Relaxed structures: SrCu2O3

One point defect at a time was put into SrCu2O3: O vacancy (6-fold site); Sr vacancy; Li interstitial. The perfect cell has 36 atoms. Its lattice was held, and the atoms relaxed.

A neutral O vacancy (6-fold site) in SrCu2O3 (Cmmm), 36-atom cell, relaxed in r2SCAN:
{"group": "C2/m", "cell": {"a": 11.781, "b": 11.478, "c": 8.047, "beta": 119.21}, "sites": [["Cu", "4g", 0, 0.1643, 0], ["Cu", "4h", 0, 0.3344, 0.5], ["Cu", "8j", 0.1653, 0.165, 0.4947], ["Cu", "8j", 0.1655, 0.3333, 0.9996], ["O", "2d", 0, 0.5, 0.5], ["O", "4g", 0, 0.3401, 0], ["O", "4h", 0, 0.1701, 0.5], ["O", "4i", 0.1639, 0, 0.4922], ["O", "4i", 0.1711, 0.5, 0.0003], ["O", "8j", 0.1593, 0.1652, 0.9996], ["O", "8j", 0.1667, 0.3291, 0.5012], ["Sr", "4i", 0.0829, 0.5, 0.2474], ["Sr", "4i", 0.0881, 0, 0.746], ["Sr", "4i", 0.2433, 0.5, 0.7457]]}

A neutral O vacancy (6-fold site) in SrCu2O3 (Cmmm), 36-atom cell, relaxed in PBEsol:
{"group": "C2/m", "cell": {"a": 11.733, "b": 11.433, "c": 8.004, "beta": 119.25}, "sites": [["Cu", "4g", 0, 0.164, 0], ["Cu", "4h", 0, 0.3345, 0.5], ["Cu", "8j", 0.1651, 0.1648, 0.4941], ["Cu", "8j", 0.1658, 0.3331, 0.9993], ["O", "2d", 0, 0.5, 0.5], ["O", "4g", 0, 0.3401, 0], ["O", "4h", 0, 0.17, 0.5], ["O", "4i", 0.1637, 0, 0.4921], ["O", "4i", 0.1711, 0.5, 0.0001], ["O", "8j", 0.1594, 0.1647, 0.9996], ["O", "8j", 0.1666, 0.3292, 0.5012], ["Sr", "4i", 0.0829, 0.5, 0.2472], ["Sr", "4i", 0.0884, 0, 0.7457], ["Sr", "4i", 0.2428, 0.5, 0.7453]]}

A neutral Sr vacancy in SrCu2O3 (Cmmm), 36-atom cell, relaxed in r2SCAN:
{"group": "C2/m", "cell": {"a": 11.781, "b": 11.478, "c": 8.047, "beta": 119.21}, "sites": [["Cu", "8j", 0.0829, 0.3366, 0.2489], ["Cu", "8j", 0.0842, 0.1618, 0.7573], ["Cu", "8j", 0.2436, 0.1618, 0.2402], ["O", "4i", 0.0812, 0.5, 0.2455], ["O", "4i", 0.0878, 0, 0.7287], ["O", "4i", 0.2349, 0.5, 0.7332], ["O", "8j", 0.0861, 0.1758, 0.2608], ["O", "8j", 0.087, 0.3257, 0.7573], ["O", "8j", 0.2478, 0.3252, 0.2417], ["Sr", "2d", 0, 0.5, 0.5], ["Sr", "4i", 0.1599, 0, 0.4804], ["Sr", "4i", 0.1714, 0.5, 0.0037]]}

A neutral Sr vacancy in SrCu2O3 (Cmmm), 36-atom cell, relaxed in PBEsol:
{"group": "C2/m", "cell": {"a": 11.733, "b": 11.433, "c": 8.004, "beta": 119.25}, "sites": [["Cu", "8j", 0.0828, 0.3368, 0.2486], ["Cu", "8j", 0.0849, 0.1613, 0.7596], ["Cu", "8j", 0.2425, 0.1613, 0.2375], ["O", "4i", 0.0818, 0.5, 0.2472], ["O", "4i", 0.0888, 0, 0.7274], ["O", "4i", 0.2338, 0.5, 0.7335], ["O", "8j", 0.0857, 0.1756, 0.2598], ["O", "8j", 0.0876, 0.3255, 0.7583], ["O", "8j", 0.2477, 0.325, 0.2408], ["Sr", "2d", 0, 0.5, 0.5], ["Sr", "4i", 0.1598, 0, 0.4795], ["Sr", "4i", 0.1703, 0.5, 0.0038]]}

A neutral Li interstitial in SrCu2O3 (Cmmm), 36-atom cell, relaxed in r2SCAN:
{"group": "P-1", "cell": {"a": 8.047, "b": 8.224, "c": 8.224, "alpha": 88.51, "beta": 69.54, "gamma": 69.54}, "sites": [["Cu", "2i", 0.2342, 0.4144, 0.0893], ["Cu", "2i", 0.2349, 0.7635, 0.0875], ["Cu", "2i", 0.2391, 0.0865, 0.7546], ["Cu", "2i", 0.241, 0.0869, 0.419], ["Cu", "2i", 0.2521, 0.4181, 0.749], ["Cu", "2i", 0.2549, 0.7465, 0.4148], ["Li", "1e", 0.5, 0.5, 0], ["O", "2i", 0.2389, 0.2555, 0.9164], ["O", "2i", 0.2404, 0.2495, 0.5894], ["O", "2i", 0.2435, 0.2504, 0.2539], ["O", "2i", 0.2449, 0.9175, 0.2556], ["O", "2i", 0.2462, 0.9206, 0.9166], ["O", "2i", 0.2476, 0.9211, 0.5811], ["O", "2i", 0.2537, 0.5818, 0.5815], ["O", "2i", 0.2694, 0.5795, 0.2347], ["O", "2i", 0.271, 0.5741, 0.9181], ["Sr", "1d", 0.5, 0, 0], ["Sr", "1g", 0, 0.5, 0.5], ["Sr", "2i", 0.0053, 0.8307, 0.8296], ["Sr", "2i", 0.4984, 0.3245, 0.3435]]}

A neutral Li interstitial in SrCu2O3 (Cmmm), 36-atom cell, relaxed in PBEsol:
{"group": "P-1", "cell": {"a": 8.004, "b": 8.191, "c": 8.191, "alpha": 88.52, "beta": 69.52, "gamma": 69.52}, "sites": [["Cu", "2i", 0.2318, 0.4152, 0.0903], ["Cu", "2i", 0.2321, 0.7643, 0.0881], ["Cu", "2i", 0.2368, 0.087, 0.7554], ["Cu", "2i", 0.2397, 0.0874, 0.4193], ["Cu", "2i", 0.251, 0.4187, 0.7493], ["Cu", "2i", 0.2542, 0.7464, 0.415], ["Li", "1e", 0.5, 0.5, 0], ["O", "2i", 0.2384, 0.2556, 0.9167], ["O", "2i", 0.2399, 0.25, 0.5896], ["O", "2i", 0.2445, 0.2502, 0.2537], ["O", "2i", 0.2448, 0.9176, 0.2554], ["O", "2i", 0.247, 0.9201, 0.9162], ["O", "2i", 0.2471, 0.9208, 0.5813], ["O", "2i", 0.2536, 0.5818, 0.5814], ["O", "2i", 0.268, 0.5799, 0.2354], ["O", "2i", 0.2692, 0.5748, 0.9184], ["Sr", "1d", 0.5, 0, 0], ["Sr", "1g", 0, 0.5, 0.5], ["Sr", "2i", 0.0051, 0.8308, 0.8294], ["Sr", "2i", 0.4985, 0.3242, 0.3436]]}
